Relaxed structures: MgHgS2

In MgHgS2, one S atom in 14 was replaced by Sb or I. All runs used one cell of 28 atoms, in which the atoms and the lattice relaxed.

Sb substituting for S in MgHgS2 (R-3m), 1 in 14, spin-polarized, relaxed in r2SCAN (VASP):
{"group": "R3", "cell": {"a": 10.479, "c": 21.837}, "sites": [["Hg", "3a", 0, 0, 0.2001], ["Hg", "9b", 0.0545, 0.8052, 0.8811], ["Hg", "9b", 0.142, 0.4206, 0.2162], ["Mg", "3a", 0, 0, 0.7148], ["Mg", "9b", 0.0539, 0.7955, 0.3889], ["Mg", "9b", 0.1382, 0.4316, 0.7106], ["S", "3a", 0, 0, 0.0932], ["S", "9b", 0.0432, 0.8026, 0.9873], ["S", "9b", 0.0616, 0.8208, 0.7746], ["S", "9b", 0.1432, 0.431, 0.3236], ["S", "9b", 0.1472, 0.4296, 0.1089], ["Sb", "3a", 0, 0, 0.3179]]}

Sb substituting for S in MgHgS2 (R-3m), 1 in 14, spin-polarized, relaxed in PBEsol (VASP):
{"group": "R3", "cell": {"a": 10.46, "c": 21.661}, "sites": [["Hg", "3a", 0, 0, 0.2009], ["Hg", "9b", 0.0566, 0.8054, 0.8811], ["Hg", "9b", 0.1417, 0.4181, 0.216], ["Mg", "3a", 0, 0, 0.7146], ["Mg", "9b", 0.0546, 0.7942, 0.3892], ["Mg", "9b", 0.1367, 0.4323, 0.7104], ["S", "3a", 0, 0, 0.0931], ["S", "9b", 0.0418, 0.8015, 0.9877], ["S", "9b", 0.0651, 0.8235, 0.7741], ["S", "9b", 0.143, 0.4304, 0.3239], ["S", "9b", 0.1488, 0.4309, 0.1082], ["Sb", "3a", 0, 0, 0.3198]]}

I substituting for S in MgHgS2 (R-3m), 1 in 14, relaxed in r2SCAN (VASP):
{"group": "R3", "cell": {"a": 10.423, "c": 22.049}, "sites": [["Hg", "3a", 0, 0, 0.1958], ["Hg", "9b", 0.0606, 0.8022, 0.8806], ["Hg", "9b", 0.1409, 0.4138, 0.217], ["I", "3a", 0, 0, 0.3222], ["Mg", "3a", 0, 0, 0.7144], ["Mg", "9b", 0.052, 0.7934, 0.392], ["Mg", "9b", 0.1369, 0.4286, 0.7086], ["S", "3a", 0, 0, 0.0881], ["S", "9b", 0.0464, 0.8018, 0.9861], ["S", "9b", 0.0637, 0.8224, 0.7747], ["S", "9b", 0.1451, 0.4272, 0.3237], ["S", "9b", 0.1455, 0.4277, 0.1104]]}

I substituting for S in MgHgS2 (R-3m), 1 in 14, relaxed in PBEsol (VASP):
{"group": "R3", "cell": {"a": 10.397, "c": 21.833}, "sites": [["Hg", "3a", 0, 0, 0.9111], ["Hg", "9b", 0.0629, 0.8021, 0.5954], ["Hg", "9b", 0.1409, 0.4111, 0.9305], ["I", "3a", 0, 0, 0.0357], ["Mg", "3a", 0, 0, 0.4282], ["Mg", "9b", 0.0519, 0.7912, 0.1064], ["Mg", "9b", 0.1345, 0.428, 0.4231], ["S", "3a", 0, 0, 0.8036], ["S", "9b", 0.0445, 0.8018, 0.7015], ["S", "9b", 0.0672, 0.8256, 0.4889], ["S", "9b", 0.1459, 0.4266, 0.0379], ["S", "9b", 0.147, 0.4299, 0.8234]]}
